Zn3Cd5Se4Te4 (Cm)

Zn3Cd5Se4Te4 was built from Zn2SeTe (Cm; itself made from CdTe by substitution) by replacing 62.5% of the Zn by Hg in an ordered pattern, then rearranging the Hg and Zn atoms into a pattern of space group P1, then replacing Hg by Cd.

Method
VASP relaxed the cell in r2SCAN, with PBE PAW potentials (Zn, Se, Cd, Te), a 450 eV cutoff, Gaussian smearing of 0.02 eV. That geometry also served for the hybrid HSE06 (VASP).

Computing times, on virtual CPUs of a shared Intel Xeon server
Method | k-points | One run
r2SCAN (VASP) | 3×3×3 | 4.9 min on 4 CPUs
TPSS (VASP) | 3×3×3 | 4.7 min on 6 CPUs
HSE06 (VASP) | 2×2×2 | 2.8 min on 16 CPUs
HSE12 (VASP) | 2×2×2 | 3 min on 16 CPUs
One run is the wall time to compute the 16-atom cell from scratch, at fixed geometry with those k-points, plus any analysis of its bands, orbitals and charges, which differs between methods.

Spin-orbit coupling is left out of the properties listed below, though the crystal holds Te. Optical values are for the mean permittivity over polarisations, from direct transitions, broadened by 0.1 eV or more, and lack excitons, local fields and phonons. They have a k-mesh of their own (4×4×4), which can leave them a few per cent off. For HSE06 they come from the transitions of r2SCAN, all moved by the difference between the direct gaps, which can jump by a few tenths of an eV where that gap changes its k-point or its bands. The onset of absorption is not the band gap. In tests on known crystals, it was typically 23% too low in PBEsol and 8% too low in r2SCAN, but 9% too high with the hybrid HSE06.

Structure
The crystal is monoclinic, Cm (No. 8), with a = 15.126 Å, b = 8.704 Å, c = 7.168 Å, β = 90.0°. Its sites are Cd 4b (0.1574, 0.247, 0.979), 2a (0.4140, 0, 0.985), 4b (0.3282, 0.254, 0.514); Zn 2a (0.9138, 0, 0.987), 2a (0.0751, 0, 0.517), 2a (0.5765, 0, 0.517); Se 4b (0.1530, 0.249, 0.610), 2a (0.4186, 0, 0.616), 2a (0.9199, 0, 0.642); Te 4b (0.3295, 0.261, 0.118), 2a (0.0700, 0, 0.145), 2a (0.5795, 0, 0.149).

Properties
Band gap (eV): r2SCAN gives 0.63, HSE06 gives 1.06
Formation energy (eV/atom): r2SCAN gives −0.631
Volume per atom (Å³): r2SCAN gives 29.49
Onset of strong absorption (10 per μm), in eV: r2SCAN gives 2.72, HSE06 gives 3.07

In r2SCAN the gap is direct; the valence edge is mainly Te p; the conduction edge is mainly Cd s, Zn s and Se s. LDA in the program Quantum ESPRESSO disagrees on the band gap, giving 0.00 eV. PBEsol in the program VASP disagrees on the band gap, giving 0.13 eV. TM in the program VASP has no result, as its relaxation didn't settle in 14 steps.

Stability
At 0 K, the machine-learned potential PET-OMat-S finds no imaginary vibration at the zone centre.